Relaxed structures: CoNi3Si4

Shear strain was applied to CoNi3Si4 between [0001] and [11-20]. The strain is the decrease of the right angle between them, in hundredths of a radian. Indices refer to the conventional cell of the ordered crystal (R3). On the cubic axes of the simpler crystal in which Co and Ni aren't told apart, [0001] is of the type <111> and [11-20] is of the type <110>. Only the atoms relaxed in the strained cells.

CoNi3Si4 (R3), relaxed in LDA (CP2K):
{"group": "R3", "cell": {"a": 6.231, "c": 7.582}, "sites": [["Co", "3a", 0, 0, 0.6491], ["Ni", "9b", 0.0323, 0.769, 0.1175], ["Si", "3a", 0, 0, 0.3484], ["Si", "9b", 0.1039, 0.396, 0.55]]}

CoNi3Si4 (R3), +2.25% shear strain between [0001] and [11-20], relaxed in PBE (VASP):
8
Lattice="2.6114 3.2089 -1.8359 2.5756 0.029 3.6719 2.5398 -3.151 -1.8359" pbc="T T T"
Ni 4.248 -0.59 -2.216
Si 3.506 1.628 -1.612
Si 3.451 -2.153 -0.575
Co 2.712 0.028 -0.006
Si 5.031 0.055 0.006
Ni 4.271 2.288 0.565
Ni 4.211 -1.556 1.657
Si 3.477 0.65 2.181

CoNi3Si4 (R3), +2.25% shear strain between [0001] and [11-20], relaxed in LDA (CP2K):
8
Lattice="2.5624 3.144 -1.7988 2.5273 0.0284 3.5977 2.4922 -3.0873 -1.7988" pbc="T T T"
Ni 4.17 -0.575 -2.174
Si 3.439 1.596 -1.574
Si 3.386 -2.106 -0.568
Co 2.661 0.027 -0.007
Si 4.94 0.053 0.007
Ni 4.192 2.244 0.557
Ni 4.13 -1.53 1.623
Si 3.411 0.631 2.135

CoNi3Si4 (R3), +4.5% shear strain between [0001] and [11-20], relaxed in PBE (VASP):
8
Lattice="2.6471 3.2379 -1.8359 2.5756 0.0579 3.6719 2.504 -3.122 -1.8359" pbc="T T T"
Ni 4.254 -0.545 -2.213
Si 3.534 1.667 -1.609
Si 3.426 -2.115 -0.583
Co 2.711 0.054 -0.015
Si 5.029 0.109 0.014
Ni 4.298 2.339 0.572
Ni 4.178 -1.509 1.655
Si 3.477 0.695 2.179

CoNi3Si4 (R3), +4.5% shear strain between [0001] and [11-20], relaxed in LDA (CP2K):
8
Lattice="2.5975 3.1724 -1.7988 2.5273 0.0568 3.5977 2.4571 -3.0589 -1.7988" pbc="T T T"
Ni 4.177 -0.531 -2.17
Si 3.467 1.635 -1.571
Si 3.361 -2.068 -0.577
Co 2.66 0.054 -0.016
Si 4.938 0.106 0.015
Ni 4.219 2.293 0.564
Ni 4.095 -1.485 1.622
Si 3.411 0.676 2.133

CoNi3Si4 (R3), +6.75% shear strain between [0001] and [11-20], relaxed in PBE (VASP):
8
Lattice="2.6829 3.2669 -1.8359 2.5756 0.0869 3.6719 2.4683 -3.093 -1.8359" pbc="T T T"
Ni 4.261 -0.498 -2.209
Si 3.564 1.708 -1.606
Si 3.402 -2.077 -0.593
Co 2.709 0.08 -0.026
Si 5.026 0.164 0.023
Ni 4.325 2.389 0.581
Ni 4.143 -1.464 1.654
Si 3.477 0.741 2.177

CoNi3Si4 (R3), +6.75% shear strain between [0001] and [11-20], relaxed in LDA (CP2K):
8
Lattice="2.6326 3.2008 -1.7988 2.5273 0.0852 3.5977 2.422 -3.0305 -1.7988" pbc="T T T"
Ni 4.185 -0.484 -2.166
Si 3.496 1.674 -1.568
Si 3.338 -2.031 -0.587
Co 2.659 0.079 -0.028
Si 4.936 0.159 0.026
Ni 4.245 2.344 0.573
Ni 4.059 -1.441 1.62
Si 3.41 0.721 2.13
